Relaxed structures: KCdSb

In KCdSb, every Sb atom was replaced by P, As or Bi. Each began in the structure of KCdSb, and the atoms and the lattice relaxed within its symmetry.

KCdSb (P4/nmm), relaxed in PBEsol (VASP):
{"group": "P4/nmm", "origin": 2, "cell": {"a": 4.776, "c": 8.193}, "sites": [["Cd", "2a", 0.25, 0.75, 0], ["K", "2c", 0.25, 0.25, 0.3402], ["Sb", "2c", 0.25, 0.25, 0.7887]]}

KCdSb (P4/nmm), relaxed in LDA (ABINIT):
{"group": "P4/nmm", "origin": 2, "cell": {"a": 4.7, "c": 8.014}, "sites": [["Cd", "2a", 0.25, 0.75, 0], ["K", "2c", 0.25, 0.25, 0.3399], ["Sb", "2c", 0.25, 0.25, 0.7859]]}

KCdP (P4/nmm), relaxed in LDA (ABINIT):
{"group": "P4/nmm", "origin": 2, "cell": {"a": 4.349, "c": 7.558}, "sites": [["Cd", "2a", 0.25, 0.75, 0], ["K", "2c", 0.25, 0.25, 0.3528], ["P", "2c", 0.25, 0.25, 0.7941]]}

KCdAs (P4/nmm), relaxed in LDA (ABINIT):
{"group": "P4/nmm", "origin": 2, "cell": {"a": 4.446, "c": 7.72}, "sites": [["As", "2c", 0.25, 0.25, 0.7895], ["Cd", "2a", 0.25, 0.75, 0], ["K", "2c", 0.25, 0.25, 0.3487]]}

KCdBi (P4/nmm), relaxed in LDA (ABINIT):
{"group": "P4/nmm", "origin": 2, "cell": {"a": 4.797, "c": 8.131}, "sites": [["Bi", "2c", 0.25, 0.25, 0.7812], ["Cd", "2a", 0.25, 0.75, 0], ["K", "2c", 0.25, 0.25, 0.3338]]}

KCdBi (P4/nmm), held on the lattice of KCdSb, relaxed in PBEsol (VASP):
{"group": "P4/nmm", "origin": 2, "cell": {"a": 4.776, "c": 8.193}, "sites": [["Bi", "2c", 0.25, 0.25, 0.7787], ["Cd", "2a", 0.25, 0.75, 0], ["K", "2c", 0.25, 0.25, 0.338]]}

KCdBi (P4/nmm), held on the lattice of KCdSb, relaxed in LDA (ABINIT):
{"group": "P4/nmm", "origin": 2, "cell": {"a": 4.7, "c": 8.015}, "sites": [["Bi", "2c", 0.25, 0.25, 0.7758], ["Cd", "2a", 0.25, 0.75, 0], ["K", "2c", 0.25, 0.25, 0.3372]]}
